K2SnO2 (Immm)

K2SnO2 was modelled from Ag2PdO2 (Immm) by replacing Ag by K, then replacing Pd by Zn, then replacing Zn by Sn.

Method
Structure relaxed by PBEsol in the program VASP. Relaxed separately: the machine-learned potential MACE-MPA-0.

Computing times, on virtual CPUs of a shared server
Method | k-points | One run
PBEsol (VASP) | 12×12×12 | 2 min on 2 CPUs
MACE-MPA-0 | n/a | under 1 s on 1 CPU
One run is the wall time to compute the 5-atom cell from scratch, at fixed geometry with those k-points, plus any analysis of its bands, orbitals and charges, which differs between methods.

A machine-learned potential finds that this structure, once disturbed, distorts and gains at least 210 meV per atom.

Structure
data_K2SnO2
_symmetry_space_group_name_H-M 'Immm'
_symmetry_Int_Tables_number 71
_cell_length_a 3.431
_cell_length_b 5.3
_cell_length_c 11.102
_cell_angle_alpha 90
_cell_angle_beta 90
_cell_angle_gamma 90
loop_
_atom_site_label
_atom_site_fract_x
_atom_site_fract_y
_atom_site_fract_z
O1 0.5 0 0.1287
Sn1 0 0 0
K1 0 0 0.3212

K has 4 O at 2.71 to 2.74 Å; Sn has 4 O at 2.23 Å.

Properties
Method | Formation energy (eV/atom) | Volume per atom (Å³) | Bulk modulus (GPa) | Highest TO phonon at Γ (cm⁻¹)
PBEsol | −1.141 | 20.19 | n/a | n/a
MACE-MPA-0 | −1.182 | 21.98 | 28 | 312

It has no band gap in PBEsol.

Stability
At 0 K, local-orbital AM05 in the program SIESTA finds it unstable, with imaginary vibration at the zone centre (down to 292i cm⁻¹).